Crystal record: Pd3Cu3Sn2 (R-3m)

This crystal was modelled from Ni3Cu3Sn2 (R-3m; itself made from Cu3Sn by substitution) by replacing Ni by Pd.

Method
PBE: plane-wave DFT, gave the structure
MACE-MPA-0: machine-learned potential, relaxed for itself

Computing times, on virtual CPUs of a shared Intel Xeon (Granite Rapids) server
Method | k-points | One run
PBE | 10×10×10 | 2.6 min on 2 CPUs
r2SCAN | 10×10×10 | 3 min on 1 CPU
MACE-MPA-0 | n/a | under 1 s on 1 CPU
One run is the wall time to compute the 8-atom cell from scratch, at fixed geometry with those k-points, plus any analysis of its bands, orbitals and charges, which differs between methods.

A machine-learned potential finds that this structure, once disturbed, distorts and gains at least 26 meV per atom. The density of states is a broadened average over interpolated bands, and can be 20% or more from the value at the Fermi level itself.

Structure
The crystal is trigonal (R-3m). Its primitive cell in extended XYZ format, in Å:
8
Lattice="2.2083 3.8249 0 -2.2083 3.8249 0 0 -2.5499 7.3539" pbc="T T T"
Pd 0 0 0
Pd 0 5.1 4.524
Pd 0 0 2.83
Cu 0 2.55 0.992
Cu 0 2.55 6.362
Cu 0 2.55 3.677
Sn 0 0 5.588
Sn 0 5.1 1.766

Properties
Property | Method and value
Formation energy (eV/atom) | PBE gives −0.257, MACE-MPA-0 gives −0.271
Volume per atom (Å³) | PBE gives 15.53, MACE-MPA-0 gives 15.51
Density of states at E_F (states/eV per atom) | PBE gives 0.34

It has no band gap in PBE.

Stability
At 0 K, MACE-MPA-0 finds almost no stiffness against one strain.